Relaxed structures: C6N4

The crystal structure of C6N4 was changed from P21/c to P-43m or Pm-3m. The composition was held, and the atoms and the lattice relaxed within each structure's symmetry.

C6N4 (P21/c), relaxed in r2SCAN+D3(BJ) (our DFT code) (doubtful):
{"group": "P2_1/c", "cell": {"a": 6.891, "b": 6.032, "c": 9.401, "beta": 129.42}, "sites": [["C", "4e", 0.0752, 0.7485, 0.4276], ["C", "4e", 0.0946, 0.5408, 0.0025], ["C", "4e", 0.3178, 0.0824, 0.5833], ["N", "4e", 0.0591, 0.5771, 0.3666], ["N", "4e", 0.5, 0.682, 0.8504]]}

C6N4 (P21/c), relaxed in rVV10 (our DFT code):
{"group": "P2_1/c", "cell": {"a": 6.819, "b": 5.979, "c": 9.339, "beta": 128.3}, "sites": [["C", "4e", 0.0811, 0.7444, 0.4295], ["C", "4e", 0.0967, 0.5416, 0.0033], ["C", "4e", 0.3215, 0.0827, 0.5854], ["N", "4e", 0.0684, 0.5697, 0.3695], ["N", "4e", 0.4944, 0.6832, 0.8472]]}

C6N4 (P21/c), relaxed in rev-vdW-DF2 (Quantum ESPRESSO):
{"group": "P2_1/c", "cell": {"a": 6.872, "b": 6.047, "c": 9.4, "beta": 128.82}, "sites": [["C", "4e", 0.0788, 0.7485, 0.4288], ["C", "4e", 0.0958, 0.5406, 0.0028], ["C", "4e", 0.3185, 0.0835, 0.5837], ["N", "4e", 0.0643, 0.5755, 0.3679], ["N", "4e", 0.4985, 0.6848, 0.8495]]}

C6N4 (P21/c), relaxed in HSE06+D3(BJ) (our DFT code):
{"group": "P2_1/c", "cell": {"a": 6.951, "b": 6.144, "c": 9.487, "beta": 129.67}, "sites": [["C", "4e", 0.0742, 0.7448, 0.9264], ["C", "4e", 0.0933, 0.5388, 0.0023], ["C", "4e", 0.3152, 0.0833, 0.5837], ["N", "4e", 0.0578, 0.5889, 0.3645], ["N", "4e", 0.4946, 0.1823, 0.6501]]}

C6N4 (P21/c), relaxed in LDA (SIESTA):
{"group": "P2_1/c", "cell": {"a": 6.565, "b": 5.759, "c": 8.9, "beta": 128.9}, "sites": [["C", "4e", 0.0778, 0.7319, 0.4237], ["C", "4e", 0.0991, 0.5434, 0.0008], ["C", "4e", 0.3323, 0.0887, 0.5841], ["N", "4e", 0.0558, 0.5442, 0.3616], ["N", "4e", 0.4748, 0.6985, 0.8445]]}

C6N4 (P-43m), relaxed in r2SCAN+D3(BJ) (our DFT code):
{"group": "P-43m", "cell": {"a": 5.046}, "sites": [["C", "12i", 0.1559, 0.1559, 0.495], ["N", "4e", 0.2398, 0.2398, 0.2398], ["N", "4e", 0.2763, 0.2763, 0.7237]]}

C6N4 (P-43m), relaxed in rev-vdW-DF2 (Quantum ESPRESSO):
{"group": "P-43m", "cell": {"a": 5.075}, "sites": [["C", "12i", 0.1559, 0.1559, 0.4952], ["N", "4e", 0.2401, 0.2401, 0.2401], ["N", "4e", 0.2756, 0.2756, 0.7244]]}

C6N4 (P-43m), relaxed in HSE06+D3(BJ) (our DFT code):
{"group": "P-43m", "cell": {"a": 5.021}, "sites": [["C", "12i", 0.1558, 0.1558, 0.4959], ["N", "4e", 0.2427, 0.2427, 0.2427], ["N", "4e", 0.2729, 0.2729, 0.7271]]}

C6N4 (Pm-3m), relaxed in r2SCAN+D3(BJ) (our DFT code):
{"group": "Pm-3m", "cell": {"a": 5.06}, "sites": [["C", "12j", 0.1559, 0.1559, 0.5], ["N", "8g", 0.257, 0.257, 0.257]]}

C6N4 (Pm-3m), relaxed in rev-vdW-DF2 (Quantum ESPRESSO):
{"group": "Pm-3m", "cell": {"a": 5.088}, "sites": [["C", "12j", 0.1559, 0.1559, 0.5], ["N", "8g", 0.2569, 0.2569, 0.2569]]}

C6N4 (Pm-3m), relaxed in HSE06+D3(BJ) (our DFT code):
{"group": "Pm-3m", "cell": {"a": 5.031}, "sites": [["C", "12j", 0.1558, 0.1558, 0.5], ["N", "8g", 0.257, 0.257, 0.257]]}

C6N4 (Pm-3m), relaxed in LDA (SIESTA):
{"group": "Pm-3m", "cell": {"a": 5.058}, "sites": [["C", "12j", 0.156, 0.156, 0.5], ["N", "8g", 0.2566, 0.2566, 0.2566]]}
